Hf2Ir2Co2InGa (I-4)

Hf2Ir2Co2InGa was built from Hf2Ir2Co2InGa (P-4m2) by rearranging the In and Hf atoms into a pattern of space group I-4.

Method
PBEsol: plane-wave DFT (VASP), gave the structure
PET-OMat-S: machine-learned potential, relaxed for itself
r2SCAN: meta-GGA DFT (GPAW), at the PBEsol geometry

Computing times, on virtual CPUs of a shared Intel Xeon server
Method | k-points | One run
PBEsol (VASP) | 5×5×5 | not given
r2SCAN (GPAW) | 5×5×5 | 13 min on 8 CPUs
HLE17 (VASP) | 5×5×5 | not given
PET-OMat-S | n/a | under 1 s on 1 CPU
PBEsol+DMFT (w2dynamics) | 6×6×6 | not given
One run is the wall time to compute the 16-atom cell from scratch, at fixed geometry with those k-points, plus any analysis of its bands, orbitals and charges, which differs between methods. DMFT's k-points and times are for primitive cells, which can have fewer atoms, and one run covers its bands and all the iterations of its loop.

Bulk Hf2Ir2Co2InGa (I-4 order) was computed with parallel spins. At its relaxed geometry under PBEsol, one antiparallel start ends within 15 meV per magnetic atom, so the true order is left open.

Structure
The crystal is tetragonal (I-4). Its primitive cell in fractional coordinates:
a, b, c = 6.257, 6.257, 7.665 Å; α, β, γ = 114.09°, 114.09°, 90°
Co 0.3837 0.8846 0.2609
Co 0.8772 0.3763 0.2609
Co 0.1154 0.1228 0.7391
Co 0.6237 0.6163 0.7391
Ga 0.2532 0.2532 0.5064
Ga 0.7468 0.7468 0.4936
Hf 0.0034 0.5034 0.0068
Hf 0.4966 0.9966 0.9932
Hf 0.5 0.5 0
Hf 0.75 0.25 0.5
In 0 0 0
In 0.25 0.75 0.5
Ir 0.624 0.1362 0.7491
Ir 0.1251 0.6129 0.7491
Ir 0.8638 0.8749 0.2509
Ir 0.3871 0.376 0.2509

Properties
Formation energy (eV/atom): PBEsol gives −0.481, PET-OMat-S gives −0.495
Spin moment per atom (μB): PBEsol gives 0.24, r2SCAN gives 0.26
Volume per atom (Å³): PBEsol gives 15.32, PET-OMat-S gives 15.99
Bulk modulus (GPa): PET-OMat-S gives 165

It has no band gap in PBEsol. Dynamical mean-field theory (PBEsol+DMFT in w2dynamics; U = 7.3 eV and J = 0.88 eV on Co d) describes the paramagnet at 600 K. Such results depend on U and J. The paramagnet is a metal whose quasiparticles are damped, so its mass enhancement is rough. It has a mass enhancement of 2.0 and no large unscreened d moment.

Stability
At 0 K, PET-OMat-S finds no imaginary vibration in a supercell of 64 atoms. In PBEsol another ordering, of space group P-4m2, lies 85 meV/atom lower.